Relaxed structures: In6N4PAs

Biaxial strain was applied to In6N4PAs in the (0001) plane. Positive strain is tensile. Indices refer to the conventional cell of the ordered crystal (P3m1). The atoms and the rest of the lattice relaxed, so that the only stress is the imposed one.

In6N4PAs (P3m1), relaxed in r2SCAN (VASP):
{"group": "P3m1", "cell": {"a": 3.74, "c": 18.799}, "sites": [["As", "1b", "1/3", "2/3", 0.4622], ["In", "1b", "1/3", "2/3", 0.3196], ["In", "1b", "1/3", "2/3", 0.6811], ["In", "1b", "1/3", "2/3", 0.9751], ["In", "1c", "2/3", "1/3", 0.1723], ["In", "1c", "2/3", "1/3", 0.5335], ["In", "1c", "2/3", "1/3", 0.8279], ["N", "1b", "1/3", "2/3", 0.7963], ["N", "1c", "2/3", "1/3", 0.2887], ["N", "1c", "2/3", "1/3", 0.648], ["N", "1c", "2/3", "1/3", 0.9434], ["P", "1b", "1/3", "2/3", 0.1119]]}

In6N4PAs (P3m1), relaxed in PBEsol (VASP):
{"group": "P3m1", "cell": {"a": 3.719, "c": 18.785}, "sites": [["As", "1b", "1/3", "2/3", 0.4618], ["In", "1b", "1/3", "2/3", 0.3194], ["In", "1b", "1/3", "2/3", 0.6812], ["In", "1b", "1/3", "2/3", 0.9748], ["In", "1c", "2/3", "1/3", 0.1728], ["In", "1c", "2/3", "1/3", 0.5342], ["In", "1c", "2/3", "1/3", 0.8279], ["N", "1b", "1/3", "2/3", 0.7963], ["N", "1c", "2/3", "1/3", 0.2887], ["N", "1c", "2/3", "1/3", 0.6483], ["N", "1c", "2/3", "1/3", 0.9433], ["P", "1b", "1/3", "2/3", 0.1114]]}

In6N4PAs (P3m1), relaxed in mBEEF (VASP):
{"group": "P3m1", "cell": {"a": 3.75, "c": 18.779}, "sites": [["As", "1b", "1/3", "2/3", 0.4628], ["In", "1b", "1/3", "2/3", 0.3196], ["In", "1b", "1/3", "2/3", 0.6809], ["In", "1b", "1/3", "2/3", 0.9756], ["In", "1c", "2/3", "1/3", 0.1719], ["In", "1c", "2/3", "1/3", 0.5331], ["In", "1c", "2/3", "1/3", 0.8278], ["N", "1b", "1/3", "2/3", 0.796], ["N", "1c", "2/3", "1/3", 0.2887], ["N", "1c", "2/3", "1/3", 0.6478], ["N", "1c", "2/3", "1/3", 0.9433], ["P", "1b", "1/3", "2/3", 0.1125]]}

In6N4PAs (P3m1), -2% biaxial strain in the (0001) plane, relaxed in r2SCAN (VASP):
{"group": "P3m1", "cell": {"a": 3.665, "c": 19.054}, "sites": [["As", "1b", "1/3", "2/3", 0.461], ["In", "1b", "1/3", "2/3", 0.3206], ["In", "1b", "1/3", "2/3", 0.6817], ["In", "1b", "1/3", "2/3", 0.9765], ["In", "1c", "2/3", "1/3", 0.1735], ["In", "1c", "2/3", "1/3", 0.5341], ["In", "1c", "2/3", "1/3", 0.8289], ["N", "1b", "1/3", "2/3", 0.7952], ["N", "1c", "2/3", "1/3", 0.288], ["N", "1c", "2/3", "1/3", 0.6467], ["N", "1c", "2/3", "1/3", 0.9429], ["P", "1b", "1/3", "2/3", 0.111]]}

In6N4PAs (P3m1), -2% biaxial strain in the (0001) plane, relaxed in PBEsol (VASP):
{"group": "P3m1", "cell": {"a": 3.645, "c": 19.046}, "sites": [["As", "1b", "1/3", "2/3", 0.4607], ["In", "1b", "1/3", "2/3", 0.3208], ["In", "1b", "1/3", "2/3", 0.6818], ["In", "1b", "1/3", "2/3", 0.9761], ["In", "1c", "2/3", "1/3", 0.1741], ["In", "1c", "2/3", "1/3", 0.5347], ["In", "1c", "2/3", "1/3", 0.8287], ["N", "1b", "1/3", "2/3", 0.7951], ["N", "1c", "2/3", "1/3", 0.2881], ["N", "1c", "2/3", "1/3", 0.6469], ["N", "1c", "2/3", "1/3", 0.9427], ["P", "1b", "1/3", "2/3", 0.1104]]}

In6N4PAs (P3m1), -2% biaxial strain in the (0001) plane, relaxed in mBEEF (VASP):
{"group": "P3m1", "cell": {"a": 3.675, "c": 19.032}, "sites": [["As", "1b", "1/3", "2/3", 0.4614], ["In", "1b", "1/3", "2/3", 0.3202], ["In", "1b", "1/3", "2/3", 0.6815], ["In", "1b", "1/3", "2/3", 0.9769], ["In", "1c", "2/3", "1/3", 0.1731], ["In", "1c", "2/3", "1/3", 0.5336], ["In", "1c", "2/3", "1/3", 0.8291], ["N", "1b", "1/3", "2/3", 0.7953], ["N", "1c", "2/3", "1/3", 0.2878], ["N", "1c", "2/3", "1/3", 0.6464], ["N", "1c", "2/3", "1/3", 0.9433], ["P", "1b", "1/3", "2/3", 0.1114]]}

In6N4PAs (P3m1), -1% biaxial strain in the (0001) plane, relaxed in r2SCAN (VASP):
{"group": "P3m1", "cell": {"a": 3.702, "c": 18.931}, "sites": [["As", "1b", "1/3", "2/3", 0.4616], ["In", "1b", "1/3", "2/3", 0.32], ["In", "1b", "1/3", "2/3", 0.6814], ["In", "1b", "1/3", "2/3", 0.9758], ["In", "1c", "2/3", "1/3", 0.1729], ["In", "1c", "2/3", "1/3", 0.5339], ["In", "1c", "2/3", "1/3", 0.8284], ["N", "1b", "1/3", "2/3", 0.7957], ["N", "1c", "2/3", "1/3", 0.2883], ["N", "1c", "2/3", "1/3", 0.6473], ["N", "1c", "2/3", "1/3", 0.9432], ["P", "1b", "1/3", "2/3", 0.1114]]}

In6N4PAs (P3m1), -1% biaxial strain in the (0001) plane, relaxed in PBEsol (VASP):
{"group": "P3m1", "cell": {"a": 3.682, "c": 18.919}, "sites": [["As", "1b", "1/3", "2/3", 0.4613], ["In", "1b", "1/3", "2/3", 0.3201], ["In", "1b", "1/3", "2/3", 0.6815], ["In", "1b", "1/3", "2/3", 0.9754], ["In", "1c", "2/3", "1/3", 0.1736], ["In", "1c", "2/3", "1/3", 0.5344], ["In", "1c", "2/3", "1/3", 0.8283], ["N", "1b", "1/3", "2/3", 0.7957], ["N", "1c", "2/3", "1/3", 0.2884], ["N", "1c", "2/3", "1/3", 0.6476], ["N", "1c", "2/3", "1/3", 0.943], ["P", "1b", "1/3", "2/3", 0.1109]]}

In6N4PAs (P3m1), -1% biaxial strain in the (0001) plane, relaxed in mBEEF (VASP):
{"group": "P3m1", "cell": {"a": 3.712, "c": 18.925}, "sites": [["As", "1b", "1/3", "2/3", 0.4619], ["In", "1b", "1/3", "2/3", 0.3199], ["In", "1b", "1/3", "2/3", 0.6812], ["In", "1b", "1/3", "2/3", 0.9763], ["In", "1c", "2/3", "1/3", 0.1726], ["In", "1c", "2/3", "1/3", 0.5333], ["In", "1c", "2/3", "1/3", 0.8287], ["N", "1b", "1/3", "2/3", 0.7956], ["N", "1c", "2/3", "1/3", 0.2882], ["N", "1c", "2/3", "1/3", 0.6469], ["N", "1c", "2/3", "1/3", 0.9434], ["P", "1b", "1/3", "2/3", 0.1119]]}

In6N4PAs (P3m1), +1% biaxial strain in the (0001) plane, relaxed in r2SCAN (VASP):
{"group": "P3m1", "cell": {"a": 3.777, "c": 18.643}, "sites": [["As", "1b", "1/3", "2/3", 0.463], ["In", "1b", "1/3", "2/3", 0.3195], ["In", "1b", "1/3", "2/3", 0.6805], ["In", "1b", "1/3", "2/3", 0.9746], ["In", "1c", "2/3", "1/3", 0.1716], ["In", "1c", "2/3", "1/3", 0.5329], ["In", "1c", "2/3", "1/3", 0.8271], ["N", "1b", "1/3", "2/3", 0.7967], ["N", "1c", "2/3", "1/3", 0.2891], ["N", "1c", "2/3", "1/3", 0.6487], ["N", "1c", "2/3", "1/3", 0.9435], ["P", "1b", "1/3", "2/3", 0.1124]]}

In6N4PAs (P3m1), +1% biaxial strain in the (0001) plane, relaxed in PBEsol (VASP):
{"group": "P3m1", "cell": {"a": 3.757, "c": 18.651}, "sites": [["As", "1b", "1/3", "2/3", 0.4624], ["In", "1b", "1/3", "2/3", 0.3187], ["In", "1b", "1/3", "2/3", 0.681], ["In", "1b", "1/3", "2/3", 0.9742], ["In", "1c", "2/3", "1/3", 0.172], ["In", "1c", "2/3", "1/3", 0.5339], ["In", "1c", "2/3", "1/3", 0.8274], ["N", "1b", "1/3", "2/3", 0.7969], ["N", "1c", "2/3", "1/3", 0.289], ["N", "1c", "2/3", "1/3", 0.6491], ["N", "1c", "2/3", "1/3", 0.9436], ["P", "1b", "1/3", "2/3", 0.1119]]}

In6N4PAs (P3m1), +1% biaxial strain in the (0001) plane, relaxed in mBEEF (VASP):
{"group": "P3m1", "cell": {"a": 3.787, "c": 18.643}, "sites": [["As", "1b", "1/3", "2/3", 0.4634], ["In", "1b", "1/3", "2/3", 0.3191], ["In", "1b", "1/3", "2/3", 0.6805], ["In", "1b", "1/3", "2/3", 0.9751], ["In", "1c", "2/3", "1/3", 0.1714], ["In", "1c", "2/3", "1/3", 0.5328], ["In", "1c", "2/3", "1/3", 0.8272], ["N", "1b", "1/3", "2/3", 0.7964], ["N", "1c", "2/3", "1/3", 0.2891], ["N", "1c", "2/3", "1/3", 0.6484], ["N", "1c", "2/3", "1/3", 0.9435], ["P", "1b", "1/3", "2/3", 0.1131]]}

In6N4PAs (P3m1), +2% biaxial strain in the (0001) plane, relaxed in r2SCAN (VASP):
{"group": "P3m1", "cell": {"a": 3.815, "c": 18.508}, "sites": [["As", "1b", "1/3", "2/3", 0.4637], ["In", "1b", "1/3", "2/3", 0.3191], ["In", "1b", "1/3", "2/3", 0.6803], ["In", "1b", "1/3", "2/3", 0.9739], ["In", "1c", "2/3", "1/3", 0.171], ["In", "1c", "2/3", "1/3", 0.5326], ["In", "1c", "2/3", "1/3", 0.8266], ["N", "1b", "1/3", "2/3", 0.7973], ["N", "1c", "2/3", "1/3", 0.2894], ["N", "1c", "2/3", "1/3", 0.6494], ["N", "1c", "2/3", "1/3", 0.9437], ["P", "1b", "1/3", "2/3", 0.1129]]}

In6N4PAs (P3m1), +2% biaxial strain in the (0001) plane, relaxed in PBEsol (VASP):
{"group": "P3m1", "cell": {"a": 3.794, "c": 18.521}, "sites": [["As", "1b", "1/3", "2/3", 0.463], ["In", "1b", "1/3", "2/3", 0.3181], ["In", "1b", "1/3", "2/3", 0.6808], ["In", "1b", "1/3", "2/3", 0.9735], ["In", "1c", "2/3", "1/3", 0.1714], ["In", "1c", "2/3", "1/3", 0.5337], ["In", "1c", "2/3", "1/3", 0.8269], ["N", "1b", "1/3", "2/3", 0.7975], ["N", "1c", "2/3", "1/3", 0.2893], ["N", "1c", "2/3", "1/3", 0.6499], ["N", "1c", "2/3", "1/3", 0.9438], ["P", "1b", "1/3", "2/3", 0.1123]]}

In6N4PAs (P3m1), +2% biaxial strain in the (0001) plane, relaxed in mBEEF (VASP):
{"group": "P3m1", "cell": {"a": 3.825, "c": 18.508}, "sites": [["As", "1b", "1/3", "2/3", 0.464], ["In", "1b", "1/3", "2/3", 0.3185], ["In", "1b", "1/3", "2/3", 0.6801], ["In", "1b", "1/3", "2/3", 0.9748], ["In", "1c", "2/3", "1/3", 0.1706], ["In", "1c", "2/3", "1/3", 0.5322], ["In", "1c", "2/3", "1/3", 0.827], ["N", "1b", "1/3", "2/3", 0.7969], ["N", "1c", "2/3", "1/3", 0.2892], ["N", "1c", "2/3", "1/3", 0.6488], ["N", "1c", "2/3", "1/3", 0.944], ["P", "1b", "1/3", "2/3", 0.1137]]}

In6N4PAs (P3m1), +2% biaxial strain in the (0001) plane, other dimensions held, relaxed in r2SCAN (VASP):
{"group": "P3m1", "cell": {"a": 3.815, "c": 18.802}, "sites": [["As", "1b", "1/3", "2/3", 0.4635], ["In", "1b", "1/3", "2/3", 0.3191], ["In", "1b", "1/3", "2/3", 0.6808], ["In", "1b", "1/3", "2/3", 0.9748], ["In", "1c", "2/3", "1/3", 0.1713], ["In", "1c", "2/3", "1/3", 0.533], ["In", "1c", "2/3", "1/3", 0.8274], ["N", "1b", "1/3", "2/3", 0.7966], ["N", "1c", "2/3", "1/3", 0.2886], ["N", "1c", "2/3", "1/3", 0.6485], ["N", "1c", "2/3", "1/3", 0.9434], ["P", "1b", "1/3", "2/3", 0.1129]]}

In6N4PAs (P3m1), +2% biaxial strain in the (0001) plane, other dimensions held, relaxed in PBEsol (VASP):
{"group": "P3m1", "cell": {"a": 3.794, "c": 18.785}, "sites": [["As", "1b", "1/3", "2/3", 0.463], ["In", "1b", "1/3", "2/3", 0.3184], ["In", "1b", "1/3", "2/3", 0.6811], ["In", "1b", "1/3", "2/3", 0.9742], ["In", "1c", "2/3", "1/3", 0.1717], ["In", "1c", "2/3", "1/3", 0.534], ["In", "1c", "2/3", "1/3", 0.8275], ["N", "1b", "1/3", "2/3", 0.7967], ["N", "1c", "2/3", "1/3", 0.2886], ["N", "1c", "2/3", "1/3", 0.649], ["N", "1c", "2/3", "1/3", 0.9434], ["P", "1b", "1/3", "2/3", 0.1124]]}

In6N4PAs (P3m1), +2% biaxial strain in the (0001) plane, other dimensions held, relaxed in mBEEF (VASP):
{"group": "P3m1", "cell": {"a": 3.825, "c": 18.782}, "sites": [["As", "1b", "1/3", "2/3", 0.4644], ["In", "1b", "1/3", "2/3", 0.3193], ["In", "1b", "1/3", "2/3", 0.6806], ["In", "1b", "1/3", "2/3", 0.9747], ["In", "1c", "2/3", "1/3", 0.1713], ["In", "1c", "2/3", "1/3", 0.533], ["In", "1c", "2/3", "1/3", 0.8268], ["N", "1b", "1/3", "2/3", 0.7961], ["N", "1c", "2/3", "1/3", 0.2889], ["N", "1c", "2/3", "1/3", 0.6484], ["N", "1c", "2/3", "1/3", 0.9429], ["P", "1b", "1/3", "2/3", 0.1134]]}
